Monoclinic In4AlN2As3 from first principles

This crystal was modelled from In4AlP2As3 (C2; itself made from InAs by substitution) by replacing P by N.

Method
Structure relaxed by PBEsol in the program VASP. Also run on that structure: the hybrid HSE06+D3(BJ) (VASP) and LAK (VASP). Relaxed separately: the machine-learned potential PET-MAD-S 1.6.

Computing times, on virtual CPUs of a shared server
Method | k-points | One run
PBEsol (VASP) | 5×5×4 | 4.4 min on 1 CPU
LAK (VASP) | 5×5×4 | 23 min on 2 CPUs
HSE06+D3(BJ) (VASP) | 3×3×2 | 3.2 min on 16 CPUs
PET-MAD-S 1.6 | n/a | under 1 s on 1 CPU
One run is the wall time to compute the 10-atom cell from scratch, at fixed geometry with those k-points, plus any analysis of its bands, orbitals and charges, which differs between methods.

Structure
data_In4AlN2As3
_symmetry_space_group_name_H-M 'C2'
_symmetry_Int_Tables_number 5
_cell_length_a 11.848
_cell_length_b 5.615
_cell_length_c 8.585
_cell_angle_alpha 90
_cell_angle_beta 133.24
_cell_angle_gamma 90
loop_
_atom_site_label
_atom_site_fract_x
_atom_site_fract_y
_atom_site_fract_z
Al1 0 0.038 0
N1 0.3996 0.6875 0.0772
As1 0.1818 0.724 0.2637
As2 0 0.6994 0.5
In1 0.291 0.4469 0.1501
In2 0.0823 0.3978 0.3624

Al has 2 As at 2.49 and 2 N at 1.91 Å.

Properties
Band gap (eV): PBEsol gives 0.00, HSE06+D3(BJ) gives 0.29, LAK gives 0.31
Formation energy (eV/atom): PBEsol gives −0.178, PET-MAD-S 1.6 gives −0.303
Volume per atom (Å³): PBEsol gives 20.81, PET-MAD-S 1.6 gives 20.99
Bulk modulus (GPa): PET-MAD-S 1.6 gives 84
Harmonic-mean electron mass (m_e): LAK gives 0.053
Highest TO phonon at Γ (cm⁻¹): PBEsol gives 624, PET-MAD-S 1.6 gives 604

It has no band gap in PBEsol.

Stability
At 0 K, PBEsol finds no imaginary vibration at the zone centre.